Relaxed structures: In2Ga2AlAs5

In In2Ga2AlAs5, every As atom was replaced by P or Sb. Each began in the structure of In2Ga2AlAs5, and the atoms and the lattice relaxed within its symmetry.

In2Ga2AlAs5 (I-4m2), relaxed in optB88-vdW (SIESTA):
{"group": "I-4m2", "cell": {"a": 4.204, "c": 29.789}, "sites": [["Al", "2a", 0, 0, 0], ["As", "2d", 0, 0.5, 0.75], ["As", "4f", 0, 0.5, 0.1556], ["As", "4f", 0, 0.5, 0.5462], ["Ga", "4e", 0, 0, 0.2026], ["In", "4e", 0, 0, 0.399]]}

In2Ga2AlP5 (I-4m2), relaxed in optB88-vdW (SIESTA):
{"group": "I-4m2", "cell": {"a": 4.04, "c": 28.707}, "sites": [["Al", "2a", 0, 0, 0], ["Ga", "4e", 0, 0, 0.2029], ["In", "4e", 0, 0, 0.3988], ["P", "2d", 0, 0.5, 0.75], ["P", "4f", 0, 0.5, 0.1562], ["P", "4f", 0, 0.5, 0.546]]}

In2Ga2AlSb5 (I-4m2), relaxed in optB88-vdW (SIESTA):
{"group": "I-4m2", "cell": {"a": 4.536, "c": 32.045}, "sites": [["Al", "2a", 0, 0, 0], ["Ga", "4e", 0, 0, 0.2024], ["In", "4e", 0, 0, 0.3988], ["Sb", "2d", 0, 0.5, 0.75], ["Sb", "4f", 0, 0.5, 0.1551], ["Sb", "4f", 0, 0.5, 0.5472]]}

In2Ga2AlP5 (I-4m2), held on the lattice of In2Ga2AlAs5, relaxed in optB88-vdW (SIESTA):
{"group": "I-4m2", "cell": {"a": 4.204, "c": 29.792}, "sites": [["Al", "2a", 0, 0, 0], ["Ga", "4e", 0, 0, 0.2026], ["In", "4e", 0, 0, 0.3991], ["P", "2d", 0, 0.5, 0.75], ["P", "4f", 0, 0.5, 0.1556], ["P", "4f", 0, 0.5, 0.5459]]}
